Relaxed structures: SiSn

Biaxial strain was applied to SiSn in the (001) plane. Positive strain is tensile. The atoms and the rest of the lattice relaxed, so that the only stress is the imposed one.

SiSn (Pmma), -0.8% biaxial strain in the (001) plane, relaxed in PBEsol (GPAW):
{"group": "Pmma", "cell": {"a": 4.12, "b": 4.215, "c": 6.07}, "sites": [["Si", "2e", 0.25, 0, 0.8959], ["Sn", "2f", 0.25, 0.5, 0.6504]]}

SiSn (Pmma), -1.6% biaxial strain in the (001) plane, relaxed in PBEsol (GPAW):
{"group": "Pmma", "cell": {"a": 4.087, "b": 4.181, "c": 6.111}, "sites": [["Si", "2e", 0.25, 0, 0.896], ["Sn", "2f", 0.25, 0.5, 0.6503]]}

SiSn (Pmma), -2.4% biaxial strain in the (001) plane, relaxed in PBEsol (GPAW):
{"group": "Pmma", "cell": {"a": 4.054, "b": 4.147, "c": 6.152}, "sites": [["Si", "2e", 0.25, 0, 0.896], ["Sn", "2f", 0.25, 0.5, 0.6502]]}

SiSn (Pmma), -2.4% biaxial strain in the (001) plane, other dimensions held, relaxed in PBEsol (GPAW):
{"group": "Pmma", "cell": {"a": 4.054, "b": 4.147, "c": 6.028}, "sites": [["Si", "2e", 0.25, 0, 0.8963], ["Sn", "2f", 0.25, 0.5, 0.6507]]}
